Relaxed structures: VWCN

The amount of O in VWCN was varied, by putting it in place of one N atom in cells of 28 and 16 atoms. In each cell the atoms and the lattice relaxed.

VWCN (R3m), relaxed in r2SCAN+rVV10 (VASP):
{"group": "R3m", "cell": {"a": 3.024, "c": 14.772}, "sites": [["C", "3a", 0, 0, 0.9937], ["N", "3a", 0, 0, 0.4977], ["V", "3a", 0, 0, 0.2648], ["W", "3a", 0, 0, 0.7438]]}

O substituting for N in VWCN (R3m), 14.3% O, relaxed in PBEsol (VASP):
{"group": "R3", "cell": {"a": 7.966, "c": 14.748}, "sites": [["C", "3a", 0, 0, 0.8673], ["C", "9b", 0.0504, 0.236, 0.5213], ["C", "9b", 0.1487, 0.7162, 0.8698], ["N", "9b", 0.0414, 0.2366, 0.0238], ["N", "9b", 0.146, 0.718, 0.3565], ["O", "3a", 0, 0, 0.367], ["V", "3a", 0, 0, 0.5907], ["V", "9b", 0.0503, 0.2571, 0.2606], ["V", "9b", 0.1443, 0.7198, 0.5944], ["W", "3a", 0, 0, 0.116], ["W", "9b", 0.0523, 0.235, 0.7798], ["W", "9b", 0.1288, 0.7198, 0.1135]]}

O substituting for N in VWCN (R3m), 14.3% O, relaxed in r2SCAN+rVV10 (VASP):
{"group": "R3", "cell": {"a": 7.996, "c": 14.817}, "sites": [["C", "3a", 0, 0, 0.1321], ["C", "9b", 0.0513, 0.8175, 0.7962], ["C", "9b", 0.1485, 0.4312, 0.1461], ["N", "9b", 0.0506, 0.8128, 0.31], ["N", "9b", 0.1378, 0.4304, 0.6425], ["O", "3a", 0, 0, 0.6333], ["V", "3a", 0, 0, 0.4099], ["V", "9b", 0.0528, 0.81, 0.0732], ["V", "9b", 0.1288, 0.4087, 0.4064], ["W", "3a", 0, 0, 0.8843], ["W", "9b", 0.0542, 0.7949, 0.5529], ["W", "9b", 0.1508, 0.4318, 0.8863]]}

O substituting for N in VWCN (R3m), 25% O, relaxed in PBEsol (VASP):
{"group": "R3m", "cell": {"a": 6.034, "c": 14.849}, "sites": [["C", "3a", 0, 0, 0.9904], ["C", "9b", 0.001, 0.5005, 0.995], ["N", "9b", 0.1669, 0.3339, 0.8316], ["O", "3a", 0, 0, 0.4936], ["V", "3a", 0, 0, 0.266], ["V", "9b", 0.1675, 0.335, 0.5996], ["W", "3a", 0, 0, 0.7444], ["W", "9b", 0.0122, 0.5061, 0.7423]]}

O substituting for N in VWCN (R3m), 25% O, relaxed in r2SCAN+rVV10 (VASP):
{"group": "R3m", "cell": {"a": 6.042, "c": 14.924}, "sites": [["C", "3a", 0, 0, 0.9788], ["C", "9b", 0.0059, 0.5029, 0.0001], ["N", "9b", 0.1678, 0.3356, 0.8333], ["O", "3a", 0, 0, 0.4953], ["V", "3a", 0, 0, 0.268], ["V", "9b", 0.0173, 0.5086, 0.263], ["W", "3a", 0, 0, 0.7459], ["W", "9b", 0.0304, 0.5152, 0.7409]]}
